Crystal record: BaYZn4 (Immm)

This crystal was derived from CaYZn4 (Immm) by replacing Ca by Ba.

Structure relaxed by r2SCAN in a DFT program. Relaxed separately: the hybrid HSE06, PBEsol and the machine-learned potential MACE-MPA-0.

Computing times, on virtual CPUs of a shared AMD EPYC server
Method | k-points | One run
r2SCAN | 10×10×10 | 2 min on 1 CPU
PBEsol | 10×10×10 | 75 s on 1 CPU
r2SCAN+SOC | 10×10×10 | 2.4 min on 2 CPUs
HISS | 8×8×8 | 50 s on 8 CPUs
HSE06 | 8×8×8 | 40 s on 8 CPUs
MACE-MPA-0 | n/a | under 1 s on 1 CPU
One run is the wall time to compute the 6-atom cell from scratch, at fixed geometry with those k-points, plus any analysis of its bands, orbitals and charges, which differs between methods.

HSE06 tends to make a metal's bands too wide and its moments too large, so a GGA is often nearer to measurement. The density of states is a broadened average over interpolated bands, and can be 20% or more from the value at the Fermi level itself.

data_BaYZn4
_symmetry_space_group_name_H-M 'Immm'
_symmetry_Int_Tables_number 71
_cell_length_a 4.073
_cell_length_b 8.199
_cell_length_c 8.54
_cell_angle_alpha 90
_cell_angle_beta 90
_cell_angle_gamma 90
loop_
_atom_site_label
_atom_site_fract_x
_atom_site_fract_y
_atom_site_fract_z
Ba1 0 0 0
Zn1 0 0.3352 0.2107
Y1 0 0 0.5

Property | Method and value
Formation energy (eV/atom) | r2SCAN gives −0.257, HSE06 gives −0.224, PBEsol gives −0.213, MACE-MPA-0 gives −0.233
Volume per atom (Å³) | r2SCAN gives 23.76, HSE06 gives 24.42, PBEsol gives 22.78, MACE-MPA-0 gives 24.25
Bulk modulus (GPa) | PBEsol gives 50, MACE-MPA-0 gives 39
Density of states at E_F (states/eV per atom) | r2SCAN gives 0.69, HSE06 gives 0.66, PBEsol gives 0.82
Highest phonon at Γ (cm⁻¹) | r2SCAN gives 165, HSE06 gives 161, PBEsol gives 170, MACE-MPA-0 gives 141

It has no band gap in r2SCAN, and the states at the Fermi level are mainly Y d and Zn p. It has none in HISS or HSE06 either.

At 0 K, r2SCAN finds no imaginary vibration at the zone centre, though PBEsol finds a vibration that is very soft or unstable.